Crystal record: SrLaCu10 (P6/mmm)

SrLaCu10 was modelled from SrGdCu10 (P6/mmm; itself made from GdCu5 by substitution) by replacing Gd by La.

How was it computed?
The geometry is from PBE (VASP, 500 eV cutoff) under symmetry constraints. Values from the machine-learned potential SevenNet-0 follow a separate relaxation.

Computing times, on virtual CPUs of a shared server
Method | k-points | One run
PBE (VASP) | 8×8×4 | 1.7 min on 16 CPUs
r2SCAN (VASP) | 8×8×4 | 14 min on 8 CPUs
SevenNet-0 | n/a | under 1 s on 1 CPU
One run is the wall time to compute the 12-atom cell from scratch, at fixed geometry with those k-points, plus any analysis of its bands, orbitals and charges, which differs between methods.

The density of states is a broadened average over interpolated bands, and can be 20% or more from the value at the Fermi level itself.

Where are the atoms?
The crystal is hexagonal (P6/mmm). Its primitive cell in extended XYZ format, in Å:
12
Lattice="5.2356 0 0 -2.6178 4.5342 0 0 0 8.1869" pbc="T T T"
Cu 1.309 2.267 2.051
Cu 2.618 1.511 0
Cu -1.309 2.267 2.051
Cu 0 3.023 0
Cu 2.618 0 2.051
Cu 1.309 2.267 6.136
Cu 2.618 1.511 4.093
Cu -1.309 2.267 6.136
Cu 0 3.023 4.093
Cu 2.618 0 6.136
Sr 0 0 0
La 0 0 4.093

What is known of its stability?
At 0 K, SevenNet-0 finds no imaginary vibration in a supercell of 48 atoms.

What does the calculation predict?
Property | Method and value
Formation energy (eV/atom) | PBE gives −0.113, SevenNet-0 gives −0.125
Volume per atom (Å³) | PBE gives 16.20, SevenNet-0 gives 15.89
Bulk modulus (GPa) | SevenNet-0 gives 91
Density of states within 0.4 eV of E_F (states/eV per atom) | PBE gives 0.50

It has no band gap in PBE, and the states at the Fermi level are mainly Cu d and Cu p.